Computed properties of SiGeS4 (P-3m1)

SiGeS4 was built from SiS2 (P-3m1) by making a 1 + 1 superlattice of Si and Ge (0001) planes.

How was it computed?
We optimised the atoms and lattice with plane-wave HSE06+D3 in VASP, keeping the symmetry. We then ran RPA@r2SCAN (VASP) on the result. For comparison we relaxed it with r2SCAN+D3(BJ) (our DFT code).

Computing times, on virtual CPUs of a shared AMD EPYC server
Method | k-points | One run
HSE06+D3 (VASP) | 6×6×2 | not given
r2SCAN+D3(BJ) (our DFT code) | 8×8×2 | 16 s on 1 CPU
SCAN (VASP) | 8×8×2 | not given
TM (VASP) | 8×8×2 | not given
DD-RSH-CAM (our DFT code) | 5×5×1 | 18 s on 1 CPU
RPA@r2SCAN (VASP) | n/a | not given
One run is the wall time to compute the 6-atom cell from scratch, at fixed geometry with those k-points, plus any analysis of its bands, orbitals and charges, which differs between methods. One run of DD-RSH-CAM (our DFT code) leaves out the run for its permittivity. Semilocal runs correct the energies, forces and stresses of HSE06+D3 (VASP) for a coarse k-mesh, and a single run's time leaves them out. The RPA's time for a cell covers about twenty starts of its program, on the primitive cell and several k-meshes, which count as one run.

The formation energy's elemental references include the S8 molecule. The RPA's numerical error is about 5 meV per atom in a crystal with a clear gap and 15 in one without, or at times three times that, so it doesn't resolve smaller differences. HSE06+D3 (VASP): In tests on layered crystals, this functional mostly had a layer's own lattice within 1%, but put the layers 2 to 3% too far apart.

What does the calculation predict?
Band gap (eV): HSE06+D3 gives 1.51, r2SCAN+D3(BJ) gives 0.99
Formation energy (eV/atom): r2SCAN+D3(BJ) gives −0.539, RPA@r2SCAN gives −0.572
Volume per atom (Å³): HSE06+D3 gives 19.13, r2SCAN+D3(BJ) gives 18.91
Harmonic-mean electron mass (m_e): r2SCAN+D3(BJ) gives 0.409

In HSE06+D3 the gap is indirect; the conduction edge is mainly Ge s and S p. LDA in the program GPAW disagrees on the band gap, giving 0.54 eV. All-electron LDA in the program FLEUR disagrees on the band gap, giving 0.55 eV.

What is known of its stability?
At 0 K, rVV10 in our DFT code finds no imaginary vibration at the zone centre.

Where are the atoms?
data_SiGeS4
_symmetry_space_group_name_H-M 'P-3m1'
_symmetry_Int_Tables_number 164
_cell_length_a 3.323
_cell_length_b 3.323
_cell_length_c 12.001
_cell_angle_alpha 90
_cell_angle_beta 90
_cell_angle_gamma 120
loop_
_atom_site_label
_atom_site_fract_x
_atom_site_fract_y
_atom_site_fract_z
Ge1 0 0 0
Si1 0 0 0.5
S1 0.3333 0.6667 0.1154
S2 0.6667 0.3333 0.3928